Crystal record: Sn3GeP2Cl2 (Pm)

Sn3GeP2Cl2 was built from Ge2PCl (Pmn21; itself made from GeS by substitution) by replacing 75% of the Ge by Sn in an ordered pattern.

How was it computed?
We optimised the atoms and lattice with plane-wave rev-vdW-DF2 in VASP, keeping the symmetry. We then ran G0W0@PBE (VASP) and GLLB-SC (GPAW) on the result.

Computing times, on virtual CPUs of a shared server
Method | k-points | One run
rev-vdW-DF2 (VASP) | 7×3×6 | not given
GLLB-SC (GPAW) | 7×3×6 | 1.9 min on 2 CPUs
B3LYP (PySCF) | 4×1×3 | not given
G0W0@PBE (VASP) | 3×1×3 | not given
One run is the wall time to compute the 8-atom cell from scratch, at fixed geometry with those k-points, plus any analysis of its bands, orbitals and charges, which differs between methods.

The G0W0@PBE k-mesh misses a band edge, which was reached by a step of 0.11 eV along the rev-vdW-DF2 bands. The formation energy's elemental references include orthorhombic P. In rev-vdW-DF2, the conduction edge lies off the points of symmetry and was only roughly located, which at times puts the electron mass 10% or more off. In rev-vdW-DF2, the valence edge lies off the points of symmetry and was only roughly located, which at times puts the hole mass 10% or more off.

Where are the atoms?
The crystal is monoclinic (Pm). Its primitive cell in fractional coordinates:
a, b, c = 3.918, 10.966, 4.704 Å; α, β, γ = 90.36°, 90°, 90°
P 0.5 0.392 0.4748
P 0 0.5976 0.0201
Cl 0 0.1042 0.4981
Cl 0.5 0.8974 0.9978
Sn 0 0.804 0.3485
Sn 0.5 0.6149 0.6625
Sn 0.5 0.2041 0.8418
Ge 0 0.3857 0.1565

What does the calculation predict?
Property | Method and value
Band gap (eV) | rev-vdW-DF2 gives 0.58, G0W0@PBE gives 0.85, GLLB-SC gives 1.08
Formation energy (eV/atom) | rev-vdW-DF2 gives −0.448
Volume per atom (Å³) | rev-vdW-DF2 gives 25.26
Harmonic-mean electron mass (m_e) | rev-vdW-DF2 gives 0.312, GLLB-SC gives 0.333
Harmonic-mean hole mass (m_e) | rev-vdW-DF2 gives 0.46, GLLB-SC gives 0.45

In rev-vdW-DF2 the gap is indirect. The hybrid B3LYP in the program PySCF disagrees on the band gap, giving 1.56 eV. Local-orbital LDA in the program SIESTA disagrees on the harmonic-mean electron mass, giving 0.192 m_e.

What is known of its stability?
Its rev-vdW-DF2 energy of mixing from Ge2PCl and Sn2PCl in the Pmn21 structure is −15 meV/atom.